Relaxed structures from a DFT study of As on O's site in BeO (P63mc)

They can include metastable forms and reference structures, such as a clean host or a free molecule. Learned potentials proposed many of the starting structures, and made any amorphous part.

A periodic cell (AsBe112O111, charge +3, atomic moments summing to 1.4 μB), relaxed in r2SCAN:
224
Lattice="-1.3454 11.6517 -4.3705 -9.4179 6.991 4.3705 9.4179 -2.3303 8.741" pbc="T T T"
O -1.344 8.537 -2.713
O -2.724 10.814 -2.724
O 0.057 10.798 -2.664
O -4.058 13.187 -2.725
Be -1.346 10.046 -2.138
Be -3.047 12.197 -2.058
O -0.007 3.159 -0.632
O -1.347 5.447 -0.536
O -2.692 7.768 -0.529
O 0.005 7.767 -0.528
O -4.036 10.093 -0.532
O -1.342 10.087 -0.512
O 1.361 10.083 -0.516
O -5.376 12.431 -0.54
O -2.691 12.414 -0.548
O -6.724 14.764 -0.536
Be -1.365 3.912 -0.025
Be -2.698 6.22 0
Be 0.003 6.223 -0.001
Be -4.027 8.535 0.013
Be -1.344 8.523 0.017
Be 1.356 8.523 0.019
Be -2.684 10.835 0.039
Be -5.374 10.883 0.008
Be 2.706 10.861 0.024
Be -6.729 13.214 0
Be -4.056 13.223 0.026
Be -1.33 13.192 0.008
Be -8.069 15.518 -0.001
Be 0.007 10.816 0.069
Be -9.424 17.783 0.054
As 0.187 1.446 1.305
O -1.341 3.913 1.649
O -6.715 8.556 1.637
O -8.049 10.901 1.625
O -9.415 13.206 1.649
O -6.71 13.203 1.647
O -4.029 13.198 1.65
O -1.342 13.199 1.633
O -5.37 15.53 1.649
O -4.026 3.883 1.656
O 1.382 3.939 1.651
O -5.387 6.217 1.661
O -2.703 6.228 1.653
O 0.003 6.221 1.661
O 2.711 6.235 1.653
O -4.044 8.545 1.661
O -1.348 8.543 1.661
O 1.347 8.544 1.663
O 4.04 8.546 1.652
O -5.381 10.87 1.656
O -2.692 10.868 1.659
O 0 10.864 1.678
O 2.685 10.875 1.662
O -8.051 15.503 1.651
Be -2.702 3.114 2.199
Be 2.736 3.131 2.234
Be -4.038 5.439 2.192
Be 4.047 5.439 2.19
Be -1.374 5.509 2.192
Be 1.386 5.523 2.195
Be -5.372 7.76 2.194
Be -2.695 7.779 2.194
Be 0 7.782 2.197
Be 2.696 7.782 2.192
Be -6.717 10.114 2.184
Be -4.037 10.096 2.199
Be -1.347 10.09 2.209
Be 1.346 10.093 2.206
Be 4.007 10.093 2.183
Be -5.375 12.423 2.191
Be -2.688 12.42 2.193
Be 0.007 12.422 2.2
Be -8.056 12.465 2.176
Be -9.413 14.748 2.193
Be -6.703 14.74 2.188
Be -4.036 14.749 2.188
Be -7.995 16.99 2.219
Be 0.022 3.531 2.316
Be 1.804 0.51 2.437
O -2.685 3.107 3.836
O 0.013 3.115 3.829
O 5.387 3.107 3.841
O -4.042 5.443 3.843
O -1.343 5.438 3.84
O 1.35 5.439 3.846
O 4.034 5.434 3.841
O -6.745 5.46 3.848
O -5.41 7.772 3.849
O -2.694 7.768 3.842
O 0.001 7.765 3.846
O 2.692 7.766 3.844
O 5.375 7.758 3.828
O -6.736 10.093 3.848
O -4.04 10.097 3.845
O -1.347 10.095 3.845
O 1.346 10.095 3.846
O 4.029 10.096 3.833
O -8.063 12.441 3.83
O -5.379 12.422 3.838
O -2.688 12.425 3.835
O 0.002 12.427 3.84
O -6.719 14.756 3.837
O -4.037 14.75 3.829
O 1.399 0.744 3.906
O 4.056 0.768 3.856
O 2.699 3.107 3.861
O -8.236 7.863 4.169
Be 6.703 8.505 4.341
Be -8.051 10.918 4.344
Be 5.349 10.881 4.344
Be -2.698 15.505 4.34
Be 2.742 1.571 4.438
Be 5.398 1.563 4.383
Be -4.043 3.889 4.373
Be -1.371 3.896 4.395
Be 1.383 3.899 4.41
Be 4.057 3.89 4.384
Be -5.379 6.213 4.381
Be -2.696 6.222 4.374
Be 0.002 6.224 4.38
Be 2.701 6.219 4.38
Be 5.379 6.2 4.365
Be -1.342 8.548 4.374
Be 1.344 8.547 4.374
Be 4.028 8.54 4.364
Be -6.659 8.591 4.424
Be -4.019 8.552 4.372
Be -5.364 10.886 4.381
Be -2.686 10.873 4.375
Be -0.001 10.872 4.375
Be 2.68 10.876 4.372
Be -6.709 13.215 4.37
Be -4.033 13.197 4.369
Be -1.346 13.184 4.375
Be 1.349 13.192 4.379
Be -5.379 15.529 4.37
O 6.699 -0.769 5.994
O 2.703 1.556 6.048
O 5.384 1.556 6.029
O -1.341 3.879 6.022
O 1.352 3.887 6.046
O 4.039 3.876 6.029
O 6.724 3.888 6.022
O -5.364 6.205 6.038
O -2.679 6.21 6.024
O 0.008 6.21 6.046
O 2.683 6.205 6.044
O 5.37 6.188 6.018
O -3.999 8.545 6.02
O -1.332 8.546 6.025
O 1.346 8.548 6.026
O 4.032 8.537 6.023
O -5.373 10.873 6.032
O -2.688 10.879 6.022
O -0.002 10.881 6.022
O 2.676 10.88 6.021
O -4.035 13.195 6.019
O -1.345 13.207 6.026
O 1.346 13.211 6.03
O -2.7 15.503 5.991
O -6.634 8.532 6.077
Be 6.713 0.788 6.547
Be -0.002 3.093 6.548
Be 8.063 3.139 6.55
Be -1.348 5.431 6.544
Be 0.005 7.784 6.54
Be 2.68 7.77 6.544
Be -1.343 10.109 6.549
Be -4.058 14.727 6.545
Be 4.045 0.773 6.575
Be 2.709 3.102 6.57
Be 5.386 3.108 6.564
Be -4.012 5.421 6.559
Be 1.347 5.437 6.55
Be 4.036 5.415 6.555
Be 6.724 5.426 6.562
Be 5.328 7.69 6.563
Be -5.257 7.751 6.589
Be -2.66 7.769 6.551
Be -4.015 10.104 6.563
Be 1.33 10.108 6.552
Be 3.961 10.09 6.556
Be -2.689 12.423 6.557
Be 0 12.427 6.559
Be 2.689 12.434 6.557
Be -1.353 14.739 6.551
O 8.024 -1.572 8.107
O 4.04 0.775 8.217
O 6.733 0.775 8.207
O -0.004 3.09 8.191
O 2.695 3.102 8.21
O 5.381 3.106 8.214
O -4.033 5.429 8.204
O -1.349 5.436 8.215
O 4.043 5.434 8.207
O -2.686 7.771 8.2
O 0.001 7.774 8.216
O 2.701 7.779 8.196
O -1.343 10.107 8.199
O 1.349 10.107 8.201
O -2.69 12.431 8.21
O 0 12.435 8.212
O -1.344 14.77 8.216
O 1.336 5.442 8.309
Be -0.049 6.245 8.633
Be 5.375 1.558 8.747
Be 1.341 3.803 8.696
Be 4.042 3.878 8.748
Be -2.716 6.225 8.716
Be 2.757 6.254 8.694
Be -1.363 8.572 8.714
Be 1.365 8.57 8.713
Be -2.687 10.879 8.74
Be 0.001 10.88 8.735
Be -1.349 13.184 8.747
Be 1.386 5.415 10.331
O 1.341 3.87 10.379
O -1.365 8.57 10.364
O 0.001 6.216 10.493
Be -1.492 5.349 10.821
Be 0.002 7.942 10.822
Be 2.702 3.099 10.933
Be -0.057 6.248 12.129

A periodic cell (AsBe112O111, atomic moments summing to 0.7 μB), relaxed in r2SCAN:
224
Lattice="-1.3454 11.6517 -4.3705 -9.4179 6.991 4.3705 9.4179 -2.3303 8.741" pbc="T T T"
O -1.347 8.535 -2.719
O 0.087 10.746 -2.712
O -2.744 10.822 -2.712
O -4.115 13.187 -2.71
Be -1.332 10.089 -2.178
Be -3.001 12.255 -2.016
O -0.002 3.187 -0.673
O -1.352 5.459 -0.545
O -2.693 7.775 -0.538
O 0.002 7.774 -0.536
O -4.049 10.084 -0.53
O -1.343 10.1 -0.521
O 1.369 10.072 -0.521
O -5.401 12.423 -0.528
O -6.723 14.752 -0.538
Be 0.003 1.554 -0.403
O -2.76 12.388 -0.448
Be -1.339 3.902 -0.012
Be -2.696 6.226 -0.005
Be -0.002 6.224 -0.004
Be -4.042 8.537 0.002
Be -1.345 8.544 0.001
Be 1.356 8.532 0.008
Be -2.698 10.84 0.047
Be -5.39 10.869 0.005
Be 2.703 10.866 0.007
Be -6.738 13.204 0.002
Be -4.071 13.216 0.048
Be -8.067 15.524 -0.005
Be 0.019 10.836 0.053
As 0.029 1.572 1.599
O -5.387 6.215 1.647
O -2.72 6.262 1.648
O -6.707 8.552 1.612
O -8.055 10.887 1.612
O -9.42 13.2 1.644
O -1.345 13.201 1.64
O -8.047 15.487 1.647
O -4.046 3.888 1.654
O -1.413 4.023 1.659
O 1.352 3.96 1.658
O -0.003 6.246 1.654
O 2.703 6.237 1.652
O 1.351 8.547 1.658
O 4.04 8.55 1.65
O -4.042 8.555 1.651
O -1.348 8.552 1.655
O -5.381 10.873 1.655
O -2.693 10.862 1.678
O 0.001 10.857 1.684
O 2.69 10.875 1.656
O -6.721 13.195 1.651
O -4.048 13.208 1.677
O -5.378 15.529 1.651
Be -2.693 3.124 2.194
Be 2.677 3.096 2.196
Be -4.043 5.445 2.183
Be 4.034 5.434 2.185
Be -1.387 5.526 2.191
Be 1.363 5.493 2.189
Be -5.379 7.768 2.179
Be -2.702 7.792 2.188
Be 0 7.786 2.189
Be 2.699 7.78 2.188
Be -6.73 10.096 2.175
Be -4.045 10.098 2.198
Be -1.347 10.094 2.207
Be 1.351 10.096 2.199
Be 4.034 10.101 2.181
Be -8.071 12.431 2.178
Be -5.387 12.419 2.198
Be -2.688 12.429 2.185
Be 0.001 12.428 2.183
Be -9.415 14.75 2.182
Be -6.712 14.736 2.187
Be -4.043 14.758 2.201
Be -8.017 17.009 2.191
Be 1.59 0.556 2.326
Be -0.073 3.428 2.329
O -8.003 7.724 3.695
O 4.063 0.769 3.845
O -2.688 3.108 3.849
O 2.683 3.1 3.848
O 5.381 3.106 3.835
O -6.713 5.42 3.825
O -4.03 5.437 3.835
O 4.032 5.433 3.835
O -1.355 5.471 3.849
O 1.351 5.462 3.844
O -5.367 7.762 3.829
O -2.691 7.78 3.838
O 0 7.78 3.84
O 2.691 7.773 3.838
O 5.374 7.757 3.829
O -6.74 10.09 3.836
O -4.045 10.098 3.844
O -1.35 10.1 3.848
O 1.344 10.099 3.843
O 4.026 10.097 3.831
O -8.07 12.444 3.83
O -5.386 12.419 3.844
O -2.692 12.427 3.837
O -0.001 12.428 3.837
O -6.718 14.752 3.838
O -4.041 14.752 3.84
O 1.427 0.719 3.94
O -0.009 3.204 3.94
Be 0.013 1.558 4.323
Be 6.719 8.548 4.348
Be 2.725 1.549 4.412
Be 5.394 1.554 4.373
Be -4.038 3.884 4.369
Be -1.369 3.919 4.421
Be 1.361 3.912 4.41
Be 4.035 3.879 4.369
Be -8.054 6.209 4.357
Be -5.375 6.207 4.365
Be -2.697 6.23 4.376
Be 0 6.229 4.377
Be 2.695 6.223 4.372
Be 5.378 6.208 4.363
Be -6.726 8.524 4.352
Be -4.035 8.547 4.371
Be 1.345 8.549 4.372
Be 4.034 8.544 4.364
Be -1.346 8.55 4.374
Be -8.089 10.886 4.352
Be -5.394 10.867 4.379
Be -2.698 10.876 4.373
Be -0.004 10.878 4.371
Be 2.686 10.875 4.369
Be 5.382 10.866 4.35
Be -6.724 13.206 4.372
Be -4.039 13.198 4.372
Be -1.346 13.202 4.368
Be 1.346 13.201 4.37
Be -5.378 15.533 4.372
Be -2.689 15.522 4.35
O 6.71 -0.767 5.989
O 2.706 1.556 6.048
O 5.385 1.555 6.025
O 1.36 3.889 6.046
O 4.037 3.876 6.02
O 6.723 3.885 6.016
O -5.356 6.195 6.022
O -2.686 6.217 6.024
O 0.002 6.216 6.025
O 2.691 6.212 6.022
O 5.368 6.189 6.015
O -6.652 8.511 6.028
O -4.011 8.545 6.02
O -1.34 8.546 6.021
O 1.341 8.545 6.02
O 4.021 8.536 6.021
O -5.391 10.87 6.028
O -2.698 10.876 6.021
O -0.01 10.877 6.019
O 2.661 10.874 6.019
O -4.039 13.198 6.021
O -1.348 13.201 6.02
O 1.342 13.199 6.018
O -2.692 15.513 5.987
O -1.36 3.893 6.051
Be 6.731 0.779 6.546
Be 0.001 3.101 6.545
Be 8.067 3.113 6.547
Be 2.681 7.762 6.55
Be -1.352 10.103 6.55
Be -4.038 14.751 6.547
Be -1.345 14.755 6.543
Be 4.045 0.775 6.567
Be 2.7 3.104 6.568
Be 5.384 3.106 6.555
Be -4.022 5.428 6.554
Be -1.345 5.444 6.562
Be 1.347 5.439 6.559
Be 4.031 5.42 6.551
Be 6.727 5.433 6.552
Be 5.342 7.71 6.556
Be -5.322 7.755 6.56
Be -2.679 7.77 6.551
Be 0 7.77 6.551
Be -4.04 10.098 6.555
Be 1.325 10.101 6.552
Be 3.965 10.092 6.558
Be -2.693 12.428 6.554
Be -0.004 12.428 6.554
Be 2.685 12.43 6.554
O 8.012 -1.59 8.08
O 4.041 0.774 8.213
O 6.735 0.774 8.208
O 0 3.098 8.192
O 2.698 3.102 8.207
O 5.384 3.106 8.207
O -4.029 5.429 8.202
O -1.345 5.438 8.205
O 1.347 5.436 8.202
O 4.038 5.429 8.198
O -2.687 7.77 8.193
O 0 7.771 8.197
O 2.69 7.767 8.192
O -1.35 10.105 8.195
O 1.338 10.103 8.198
O -2.692 12.43 8.204
O -0.002 12.429 8.205
O -1.345 14.764 8.206
Be 5.386 1.553 8.745
Be 1.346 3.869 8.719
Be 4.037 3.879 8.74
Be -2.695 6.219 8.723
Be 0.001 6.215 8.722
Be 2.699 6.216 8.72
Be -1.352 8.553 8.718
Be 1.351 8.551 8.719
Be -2.693 10.877 8.737
Be -0.006 10.877 8.736
Be -1.346 13.208 8.741
O 1.347 3.859 10.354
O 0 6.215 10.369
O -1.362 8.56 10.353
Be -1.382 5.414 10.843
Be 1.387 5.41 10.84
Be -0.001 7.817 10.841
Be 2.692 3.098 10.917

A periodic cell (AsBe112O111, charge +2, atomic moments summing to 2.1 μB), relaxed in r2SCAN:
224
Lattice="-1.3454 11.6517 -4.3705 -9.4179 6.991 4.3705 9.4179 -2.3303 8.741" pbc="T T T"
O -1.347 8.544 -2.72
O -2.732 10.83 -2.717
O 0.041 10.83 -2.718
O -4.095 13.193 -2.717
Be -1.346 10.07 -2.167
Be -3.074 12.208 -2.019
O -0.001 3.162 -0.621
O -1.349 5.451 -0.541
O -2.692 7.772 -0.54
O 0 7.773 -0.537
O -4.043 10.092 -0.536
O -1.346 10.1 -0.528
O 1.35 10.093 -0.537
O -5.389 12.426 -0.536
O -2.727 12.407 -0.498
O -6.723 14.756 -0.539
Be -1.361 3.915 -0.028
Be -2.699 6.225 -0.008
Be 0 6.227 -0.007
Be -4.038 8.535 0
Be -1.346 8.536 0.004
Be 1.35 8.536 0.004
Be -2.694 10.835 0.044
Be 0.002 10.835 0.044
Be -5.389 10.872 0.006
Be 2.697 10.87 0.006
Be -6.737 13.208 0
Be -4.072 13.222 0.043
Be -1.345 13.205 0.011
Be -8.069 15.523 -0.01
Be -9.401 17.837 -0.029
As 0 1.557 1.47
O -5.383 6.213 1.648
O -2.704 6.236 1.646
O 2.704 6.236 1.649
O -6.704 8.551 1.629
O -4.032 8.55 1.648
O 4.037 8.551 1.649
O -8.056 10.892 1.627
O 2.682 10.877 1.649
O -9.42 13.206 1.647
O -6.721 13.205 1.647
O -1.346 13.204 1.638
O -8.063 15.512 1.644
O -5.38 15.532 1.649
O -4.037 3.885 1.652
O -1.364 3.944 1.654
O 1.363 3.945 1.654
O 0 6.23 1.655
O -1.345 8.548 1.651
O 1.347 8.549 1.652
O -5.378 10.877 1.652
O -2.69 10.87 1.664
O -0.004 10.868 1.664
O -4.04 13.207 1.663
Be -2.714 3.122 2.204
Be 2.713 3.12 2.205
Be -4.041 5.443 2.183
Be 4.041 5.438 2.184
Be -1.38 5.522 2.191
Be 1.379 5.522 2.192
Be -5.359 7.765 2.176
Be -2.693 7.785 2.187
Be 0.001 7.788 2.192
Be 2.696 7.784 2.187
Be -6.716 10.105 2.174
Be -4.038 10.098 2.194
Be -1.347 10.093 2.205
Be 1.344 10.097 2.195
Be 4.014 10.098 2.178
Be -8.065 12.449 2.175
Be -5.384 12.427 2.193
Be -2.692 12.426 2.195
Be 0 12.425 2.195
Be -6.717 14.747 2.185
Be -9.418 14.753 2.183
Be -4.044 14.758 2.198
Be -8.019 17.017 2.188
Be 1.728 0.555 2.351
Be 0 3.552 2.353
O -8.026 7.741 3.75
O 4.044 0.775 3.835
O -2.688 3.107 3.843
O 2.687 3.105 3.844
O 5.38 3.107 3.835
O -6.718 5.43 3.83
O -4.031 5.438 3.834
O -1.346 5.446 3.838
O 1.345 5.446 3.839
O 4.029 5.434 3.834
O -5.371 7.765 3.83
O -2.686 7.77 3.836
O 0 7.769 3.84
O 2.688 7.769 3.838
O 5.372 7.76 3.83
O -6.735 10.094 3.837
O -4.04 10.098 3.839
O -1.349 10.097 3.844
O 1.34 10.097 3.838
O 4.025 10.097 3.831
O -8.07 12.441 3.83
O -5.385 12.425 3.839
O -2.692 12.427 3.836
O -0.002 12.427 3.836
O -6.725 14.76 3.833
O -4.041 14.754 3.836
O 1.381 0.756 3.872
O 0 3.151 3.874
Be -6.695 8.544 4.343
Be 6.71 8.517 4.341
Be -8.057 10.905 4.343
Be 5.349 10.875 4.343
Be 2.726 1.569 4.414
Be 5.39 1.56 4.372
Be -4.044 3.889 4.372
Be -1.379 3.909 4.417
Be 1.378 3.908 4.417
Be 4.045 3.887 4.373
Be -5.371 6.209 4.362
Be -2.694 6.224 4.376
Be -0.001 6.228 4.385
Be 2.695 6.221 4.376
Be 5.375 6.201 4.361
Be -4.022 8.548 4.364
Be -1.342 8.547 4.376
Be 1.341 8.547 4.374
Be 4.026 8.541 4.363
Be -5.376 10.878 4.372
Be -2.692 10.876 4.373
Be -0.005 10.874 4.372
Be 2.675 10.875 4.366
Be -6.719 13.216 4.366
Be -4.037 13.2 4.371
Be -1.347 13.198 4.371
Be 1.345 13.198 4.369
Be -5.382 15.534 4.369
Be -2.694 15.516 4.353
O 6.703 -0.769 5.999
O 2.693 1.554 6.034
O 5.379 1.553 6.021
O -1.352 3.888 6.039
O 1.35 3.887 6.039
O 4.033 3.875 6.019
O 6.722 3.887 6.017
O -5.37 6.207 6.022
O -2.685 6.214 6.026
O 0.001 6.213 6.034
O 2.687 6.209 6.026
O 5.368 6.193 6.014
O -6.668 8.531 6.024
O -4.012 8.548 6.016
O -1.338 8.544 6.026
O 1.339 8.542 6.026
O 4.025 8.537 6.023
O -5.384 10.872 6.023
O -2.692 10.875 6.021
O -0.008 10.877 6.02
O 2.666 10.875 6.017
O -4.038 13.198 6.02
O -1.347 13.203 6.022
O 1.346 13.2 6.018
O -2.698 15.513 6
Be 6.716 0.785 6.543
Be 8.063 3.128 6.544
Be -4.051 14.74 6.546
Be -1.346 14.743 6.542
Be 4.037 0.775 6.564
Be -0.001 3.105 6.56
Be 2.698 3.104 6.569
Be 5.38 3.107 6.554
Be -4.022 5.427 6.555
Be -1.344 5.443 6.565
Be 1.344 5.441 6.566
Be 4.028 5.418 6.553
Be 6.723 5.431 6.552
Be 5.328 7.697 6.558
Be -5.293 7.757 6.56
Be -2.674 7.771 6.552
Be -0.001 7.77 6.558
Be 2.676 7.761 6.553
Be -4.027 10.103 6.556
Be -1.348 10.102 6.552
Be 1.323 10.1 6.551
Be 3.948 10.087 6.559
Be -2.691 12.424 6.553
Be -0.002 12.426 6.553
Be 2.683 12.428 6.553
O 8.026 -1.58 8.12
O 4.04 0.775 8.21
O 6.735 0.774 8.207
O -0.001 3.1 8.2
O 2.695 3.102 8.208
O 5.384 3.105 8.206
O -4.037 5.435 8.202
O -1.341 5.439 8.227
O 1.34 5.439 8.229
O 4.038 5.432 8.2
O -2.692 7.771 8.199
O 0 7.762 8.226
O 2.692 7.768 8.2
O -1.349 10.105 8.201
O 1.341 10.103 8.2
O -2.692 12.432 8.205
O -0.001 12.432 8.206
O -1.346 14.767 8.207
Be 5.376 1.557 8.74
Be 1.347 3.864 8.722
Be 4.038 3.88 8.737
Be -2.705 6.222 8.721
Be -0.001 6.215 8.723
Be 2.706 6.218 8.722
Be -1.358 8.559 8.718
Be 1.356 8.556 8.719
Be -2.693 10.879 8.735
Be -0.004 10.878 8.734
Be -1.347 13.198 8.738
O 1.351 3.861 10.369
O -1.362 8.562 10.368
O 0 6.215 10.492
Be -1.443 5.382 10.833
Be 1.442 5.381 10.832
Be 0 7.881 10.832
Be 2.703 3.088 10.916
Be 0 6.215 12.299

A periodic cell (AsBe112O111, charge +5), relaxed in r2SCAN:
224
Lattice="-1.3454 11.6517 -4.3705 -9.4179 6.991 4.3705 9.4179 -2.3303 8.741" pbc="T T T"
O -1.345 8.557 -2.717
O -2.69 10.881 -2.72
O 0.004 10.882 -2.717
O -4.034 13.203 -2.718
Be -1.341 10.073 -2.144
Be -3.049 12.222 -2.013
O 0.011 3.086 -0.532
O -1.348 5.45 -0.532
O -2.693 7.774 -0.53
O 0.002 7.77 -0.529
O -4.027 10.101 -0.541
O -1.341 10.097 -0.523
O 1.349 10.098 -0.532
O -5.373 12.444 -0.544
O -2.697 12.426 -0.536
O -6.724 14.761 -0.532
Be -1.458 3.982 0.019
Be -2.711 6.238 0.002
Be -0.004 6.242 0.009
Be -4.019 8.543 0.008
Be -1.342 8.534 0.014
Be 1.351 8.537 0.014
Be -2.673 10.843 0.04
Be 0.002 10.833 0.048
Be -5.346 10.907 -0.026
Be 2.701 10.865 0.02
Be -6.733 13.22 0.001
Be -4.055 13.239 0.038
Be -1.342 13.199 -0.002
Be -8.069 15.511 -0.004
Be -5.393 15.543 0.013
Be -9.398 17.75 0.015
As -0.093 1.561 0.443
O -1.34 3.883 1.649
O -5.339 10.909 1.629
O -1.345 13.196 1.624
O -8.069 15.528 1.648
O -4.032 3.883 1.658
O 1.343 3.873 1.653
O -5.393 6.222 1.653
O -2.703 6.224 1.653
O 0.001 6.215 1.662
O 2.7 6.221 1.653
O -1.35 8.546 1.657
O 1.349 8.546 1.658
O 4.048 8.547 1.657
O -6.796 8.55 1.686
O -4.059 8.55 1.659
O -8.071 10.872 1.658
O -2.685 10.87 1.656
O 0.003 10.871 1.659
O 2.703 10.871 1.657
O -9.42 13.21 1.653
O -6.723 13.204 1.654
O -4.029 13.216 1.657
O -5.379 15.536 1.657
Be -6.634 10.259 2.098
Be -2.718 3.122 2.224
Be 2.716 3.124 2.248
Be -4.039 5.436 2.194
Be 4.044 5.445 2.188
Be -1.373 5.523 2.206
Be 1.373 5.525 2.209
Be -5.345 7.736 2.21
Be -2.689 7.78 2.193
Be 0.001 7.791 2.196
Be 2.697 7.785 2.189
Be -4.007 10.098 2.194
Be -1.337 10.095 2.202
Be 1.351 10.097 2.194
Be 4.032 10.09 2.178
Be -2.686 12.424 2.191
Be 0.002 12.42 2.191
Be -8.076 12.486 2.187
Be -5.363 12.47 2.19
Be -9.419 14.764 2.192
Be -6.717 14.76 2.192
Be -4.04 14.764 2.198
Be -8.016 17.023 2.209
Be 1.711 0.557 2.371
Be -0.003 3.518 2.358
Be -7.942 8.844 2.78
O 1.354 0.769 3.841
O 4.044 0.773 3.848
O -2.691 3.115 3.844
O 0.001 3.115 3.837
O 5.38 3.108 3.837
O -6.731 5.443 3.83
O -4.04 5.44 3.841
O -1.343 5.439 3.84
O 1.347 5.433 3.846
O 4.034 5.433 3.836
O -2.689 7.768 3.838
O 0.002 7.764 3.845
O 2.696 7.764 3.844
O 5.383 7.762 3.835
O -6.822 10.017 3.769
O -4.05 10.092 3.838
O -1.35 10.094 3.84
O 1.344 10.094 3.837
O 4.029 10.093 3.837
O -8.071 12.431 3.84
O -5.389 12.415 3.836
O -2.699 12.416 3.832
O -0.003 12.421 3.834
O -6.722 14.76 3.839
O -4.036 14.758 3.842
O 2.693 3.108 3.858
O -5.379 7.763 3.854
O -8.084 7.822 3.966
Be 2.723 1.564 4.413
Be 5.388 1.563 4.382
Be -1.38 3.902 4.406
Be 1.377 3.892 4.409
Be 4.054 3.888 4.38
Be -5.368 6.191 4.385
Be -2.698 6.222 4.378
Be -0.001 6.228 4.377
Be 2.703 6.22 4.37
Be 5.378 6.19 4.361
Be 6.706 8.422 4.382
Be -3.995 8.546 4.38
Be -1.341 8.549 4.372
Be 1.345 8.548 4.365
Be 4.028 8.536 4.365
Be -5.312 10.911 4.388
Be -2.68 10.872 4.376
Be -0.004 10.866 4.37
Be 2.663 10.872 4.367
Be 5.252 10.912 4.385
Be -8.022 10.969 4.409
Be -6.71 13.232 4.377
Be -4.027 13.206 4.374
Be -1.359 13.161 4.37
Be 1.352 13.163 4.371
Be -5.379 15.537 4.376
Be -2.699 15.515 4.355
Be -6.56 8.548 4.508
O 6.764 -0.772 6.036
O 2.696 1.543 6.023
O 5.384 1.552 6.029
O -1.347 3.885 6.025
O 1.348 3.882 6.043
O 4.043 3.878 6.022
O 6.724 3.894 6.023
O -5.378 6.213 6.035
O -2.685 6.213 6.026
O 2.686 6.207 6.048
O 5.376 6.204 6.017
O -4.021 8.544 6.024
O -1.341 8.547 6.024
O 4.04 8.545 6.027
O 1.348 8.551 6.024
O -5.4 10.863 6.008
O -2.7 10.875 6.019
O -0.006 10.877 6.019
O 2.681 10.877 6.019
O -4.036 13.204 6.019
O -1.354 13.196 6.019
O 1.35 13.196 6.021
O -2.669 15.549 6.022
O 0.012 6.21 6.052
O -6.706 8.543 6.075
Be -0.017 3.083 6.534
Be 2.717 3.085 6.543
Be 8.058 3.152 6.548
Be -1.356 5.432 6.54
Be 1.349 5.425 6.495
Be 4.046 5.414 6.541
Be 0 7.795 6.521
Be 2.68 7.779 6.526
Be -1.349 10.109 6.546
Be 1.326 10.111 6.546
Be -4.045 14.748 6.544
Be -1.352 14.725 6.539
Be 4.04 0.767 6.562
Be 6.702 0.784 6.55
Be 5.387 3.107 6.558
Be -4.018 5.426 6.567
Be 6.728 5.436 6.559
Be -5.277 7.743 6.603
Be 5.336 7.704 6.562
Be -2.67 7.768 6.553
Be -4.021 10.099 6.565
Be 3.955 10.092 6.562
Be -2.693 12.421 6.557
Be -0.004 12.419 6.551
Be 2.683 12.428 6.561
O 8.063 -1.558 8.22
O 4.042 0.766 8.21
O 6.728 0.778 8.223
O -0.025 3.068 8.174
O 2.717 3.071 8.182
O 5.381 3.109 8.214
O -4.028 5.439 8.216
O -1.341 5.442 8.217
O 4.041 5.441 8.21
O -2.691 7.771 8.207
O -0.001 7.795 8.209
O 2.703 7.791 8.207
O -1.35 10.111 8.202
O 1.348 10.106 8.207
O -2.691 12.432 8.209
O 0 12.432 8.207
O -1.338 14.768 8.208
O 1.347 5.426 8.327
Be 1.345 3.665 8.641
Be -0.064 6.275 8.572
Be 2.774 6.274 8.613
Be 4.043 3.872 8.739
Be -2.707 6.225 8.737
Be -1.382 8.584 8.701
Be 1.352 8.581 8.693
Be -2.695 10.882 8.738
Be -0.005 10.883 8.732
Be -1.343 13.172 8.744
Be 5.348 1.569 8.751
Be 1.345 5.283 9.952
O 1.344 3.803 10.305
O -1.373 8.569 10.38
O 0.107 6.238 10.462
Be -0.067 7.872 10.759
Be 2.706 3.079 10.914
Be -1.344 5.42 10.859
